Relaxed structures: Ba2RhTaO6

In Ba2RhTaO6, every Ta atom was replaced by V or Nb. Each began in the structure of Ba2RhTaO6, and the atoms and the lattice relaxed within its symmetry.

Ba2RhTaO6 (Fm-3m), relaxed in LDA (Quantum ESPRESSO):
{"group": "Fm-3m", "cell": {"a": 7.991}, "sites": [["Ba", "8c", 0.25, 0.25, 0.25], ["O", "24e", 0, 0, 0.2528], ["Rh", "4a", 0, 0, 0], ["Ta", "4b", 0, 0, 0.5]]}

Ba2RhTaO6 (Fm-3m), relaxed in PBE0-1/3 (VASP):
{"group": "Fm-3m", "cell": {"a": 8.054}, "sites": [["Ba", "8c", 0.25, 0.25, 0.25], ["O", "24e", 0, 0, 0.2544], ["Rh", "4a", 0, 0, 0], ["Ta", "4b", 0, 0, 0.5]]}

Ba2RhTaO6 (Fm-3m), relaxed in AM05 (SIESTA):
{"group": "Fm-3m", "cell": {"a": 8.066}, "sites": [["Ba", "8c", 0.25, 0.25, 0.25], ["O", "24e", 0, 0, 0.2537], ["Rh", "4a", 0, 0, 0], ["Ta", "4b", 0, 0, 0.5]]}

Ba2RhVO6 (Fm-3m), relaxed in LDA (Quantum ESPRESSO):
{"group": "Fm-3m", "cell": {"a": 7.81}, "sites": [["Ba", "8c", 0.25, 0.25, 0.25], ["O", "24e", 0, 0, 0.2584], ["Rh", "4a", 0, 0, 0], ["V", "4b", 0, 0, 0.5]]}

Ba2RhVO6 (Fm-3m), relaxed in PBE0-1/3 (VASP):
{"group": "Fm-3m", "cell": {"a": 7.862}, "sites": [["Ba", "8c", 0.25, 0.25, 0.25], ["O", "24e", 0, 0, 0.2615], ["Rh", "4a", 0, 0, 0], ["V", "4b", 0, 0, 0.5]]}

Ba2RhVO6 (Fm-3m), relaxed in AM05 (SIESTA):
{"group": "Fm-3m", "cell": {"a": 7.891}, "sites": [["Ba", "8c", 0.25, 0.25, 0.25], ["O", "24e", 0, 0, 0.2587], ["Rh", "4a", 0, 0, 0], ["V", "4b", 0, 0, 0.5]]}

Ba2RhNbO6 (Fm-3m), relaxed in LDA (Quantum ESPRESSO):
{"group": "Fm-3m", "cell": {"a": 7.983}, "sites": [["Ba", "8c", 0.25, 0.25, 0.25], ["Nb", "4b", 0, 0, 0.5], ["O", "24e", 0, 0, 0.2526], ["Rh", "4a", 0, 0, 0]]}

Ba2RhNbO6 (Fm-3m), relaxed in PBE0-1/3 (VASP):
{"group": "Fm-3m", "cell": {"a": 8.04}, "sites": [["Ba", "8c", 0.25, 0.25, 0.25], ["Nb", "4b", 0, 0, 0.5], ["O", "24e", 0, 0, 0.2547], ["Rh", "4a", 0, 0, 0]]}

Ba2RhNbO6 (Fm-3m), relaxed in AM05 (SIESTA):
{"group": "Fm-3m", "cell": {"a": 8.065}, "sites": [["Ba", "8c", 0.25, 0.25, 0.25], ["Nb", "4b", 0, 0, 0.5], ["O", "24e", 0, 0, 0.253], ["Rh", "4a", 0, 0, 0]]}

Ba2RhVO6 (Fm-3m), held on the lattice of Ba2RhTaO6, relaxed in r2SCAN (VASP):
{"group": "Fm-3m", "cell": {"a": 8.108}, "sites": [["Ba", "8c", 0.25, 0.25, 0.25], ["O", "24e", 0, 0, 0.261], ["Rh", "4a", 0, 0, 0], ["V", "4b", 0, 0, 0.5]]}

Ba2RhVO6 (Fm-3m), held on the lattice of Ba2RhTaO6, relaxed in PBEsol (VASP):
{"group": "Fm-3m", "cell": {"a": 8.043}, "sites": [["Ba", "8c", 0.25, 0.25, 0.25], ["O", "24e", 0, 0, 0.2592], ["Rh", "4a", 0, 0, 0], ["V", "4b", 0, 0, 0.5]]}

Ba2RhVO6 (Fm-3m), held on the lattice of Ba2RhTaO6, relaxed in LDA (Quantum ESPRESSO):
{"group": "Fm-3m", "cell": {"a": 7.99}, "sites": [["Ba", "8c", 0.25, 0.25, 0.25], ["O", "24e", 0, 0, 0.2593], ["Rh", "4a", 0, 0, 0], ["V", "4b", 0, 0, 0.5]]}

Ba2RhVO6 (Fm-3m), held on the lattice of Ba2RhTaO6, relaxed in PBE0-1/3 (VASP):
{"group": "Fm-3m", "cell": {"a": 8.053}, "sites": [["Ba", "8c", 0.25, 0.25, 0.25], ["O", "24e", 0, 0, 0.263], ["Rh", "4a", 0, 0, 0], ["V", "4b", 0, 0, 0.5]]}

Ba2RhVO6 (Fm-3m), held on the lattice of Ba2RhTaO6, relaxed in AM05 (SIESTA):
{"group": "Fm-3m", "cell": {"a": 8.066}, "sites": [["Ba", "8c", 0.25, 0.25, 0.25], ["O", "24e", 0, 0, 0.2597], ["Rh", "4a", 0, 0, 0], ["V", "4b", 0, 0, 0.5]]}
